Relaxed structures: CsB2C6

In CsB2C6, every Cs atom was replaced by K, Rb or Ba. Each began in the structure of CsB2C6, and the atoms and the lattice relaxed within its symmetry.

CsB2C6 (Amm2), relaxed in PBE (VASP):
{"group": "Amm2", "cell": {"a": 6.139, "b": 5.107, "c": 9.058}, "sites": [["B", "4d", 0, 0.2496, 0.4137], ["C", "2a", 0, 0, 0.1649], ["C", "2a", 0, 0, 0.3218], ["C", "2a", 0, 0, 0.6648], ["C", "2a", 0, 0, 0.822], ["C", "4d", 0, 0.2498, 0.5836], ["Cs", "2b", 0.5, 0, 0.0319]]}

RbB2C6 (Amm2), held on the lattice of CsB2C6, relaxed in PBE (VASP):
{"group": "Amm2", "cell": {"a": 6.139, "b": 5.106, "c": 9.058}, "sites": [["B", "4d", 0, 0.2496, 0.4145], ["C", "2a", 0, 0, 0.1657], ["C", "2a", 0, 0, 0.3228], ["C", "2a", 0, 0, 0.6656], ["C", "2a", 0, 0, 0.823], ["C", "4d", 0, 0.2498, 0.5844], ["Rb", "2b", 0.5, 0, 0.025]]}
